Relaxed structures: Ti4CN3

Biaxial strain was applied to Ti4CN3 in the (0001) plane. Positive strain is tensile. Indices refer to the conventional cell of the ordered crystal (R-3m). On the cubic axes of the simpler crystal in which C and N aren't told apart, (0001) is of the type {111}. The atoms and the rest of the lattice relaxed, so that the only stress is the imposed one.

Ti4CN3 (R-3m), -0.75% biaxial strain in the (0001) plane, relaxed in PBEsol (VASP):
{"group": "R-3m", "cell": {"a": 2.967, "c": 29.45}, "sites": [["C", "3b", 0, 0, 0.5], ["N", "3a", 0, 0, 0], ["N", "6c", 0, 0, 0.251], ["Ti", "6c", 0, 0, 0.1251], ["Ti", "6c", 0, 0, 0.3743]]}

Ti4CN3 (R-3m), +0.75% biaxial strain in the (0001) plane, relaxed in PBEsol (VASP):
{"group": "R-3m", "cell": {"a": 3.012, "c": 29.172}, "sites": [["C", "3b", 0, 0, 0.5], ["N", "3a", 0, 0, 0], ["N", "6c", 0, 0, 0.2511], ["Ti", "6c", 0, 0, 0.125], ["Ti", "6c", 0, 0, 0.3744]]}

Ti4CN3 (R-3m), +1.5% biaxial strain in the (0001) plane, other dimensions held, relaxed in PBEsol (VASP):
{"group": "R-3m", "cell": {"a": 3.034, "c": 29.31}, "sites": [["C", "3b", 0, 0, 0.5], ["N", "3a", 0, 0, 0], ["N", "6c", 0, 0, 0.2511], ["Ti", "6c", 0, 0, 0.1251], ["Ti", "6c", 0, 0, 0.3744]]}
